Relaxed structures: TaNbAl6

In TaNbAl6, one Al atom in 18 (next to 8 Al, 3 Nb and 1 Ta) was replaced by Sn or Hg. All runs used one cell of 24 atoms, in which the atoms and the lattice relaxed.

Sn substituting for Al (next to 8 Al, 3 Nb and 1 Ta) in TaNbAl6 (C2/m), 1 in 18, relaxed in PBEsol (VASP):
24
Lattice="4.6967 -5.7755 0.0064 -4.6967 -5.7755 -0.0064 3.1652 0 -7.0227" pbc="T T T"
Ta -1.525 -5.776 -7.012
Al 0.416 -7.675 -6.143
Al 5.11 -5.776 -6.147
Al 0.416 -3.876 -6.143
Al 2.382 -9.628 -5.256
Al 2.317 -5.776 -5.323
Al 2.382 -1.923 -5.256
Al 4.346 -7.74 -4.441
Al -0.381 -5.776 -4.385
Al 4.346 -3.811 -4.441
Nb 1.57 -7.708 -3.519
Nb -3.097 -5.776 -3.522
Nb 1.57 -3.843 -3.519
Al -1.153 -7.724 -2.641
Sn 3.534 -5.776 -2.632
Al -1.153 -3.827 -2.641
Al 0.697 -5.776 -1.771
Al 0.861 -9.601 -1.731
Al 0.861 -1.951 -1.731
Al -1.955 -5.776 -0.895
Al 2.733 -7.737 -0.815
Al 2.733 -3.814 -0.815
Ta -0.002 -7.706 0.001
Ta -0.002 -3.845 0.001

Hg substituting for Al (next to 8 Al, 3 Nb and 1 Ta) in TaNbAl6 (C2/m), 1 in 18, relaxed in PBEsol (VASP):
24
Lattice="4.7195 -5.7528 0.0269 -4.7195 -5.7528 -0.0269 3.1499 0 -6.984" pbc="T T T"
Ta -1.542 -5.753 -6.952
Al 0.394 -7.665 -6.118
Al 5.12 -5.753 -6.103
Al 0.394 -3.841 -6.118
Al 2.369 -9.584 -5.234
Al 2.357 -5.753 -5.226
Al 2.369 -1.922 -5.234
Al 4.33 -7.676 -4.371
Al -0.379 -5.753 -4.371
Al 4.33 -3.83 -4.371
Nb 1.532 -7.718 -3.505
Nb -3.086 -5.753 -3.539
Nb 1.532 -3.788 -3.505
Al -1.178 -7.679 -2.638
Hg 3.536 -5.753 -2.602
Al -1.178 -3.827 -2.638
Al 0.777 -5.753 -1.764
Al 0.79 -9.601 -1.745
Al 0.79 -1.904 -1.745
Al -1.961 -5.753 -0.888
Al 2.745 -7.685 -0.845
Al 2.745 -3.821 -0.845
Ta -0.001 -7.666 -0.005
Ta -0.001 -3.839 -0.005
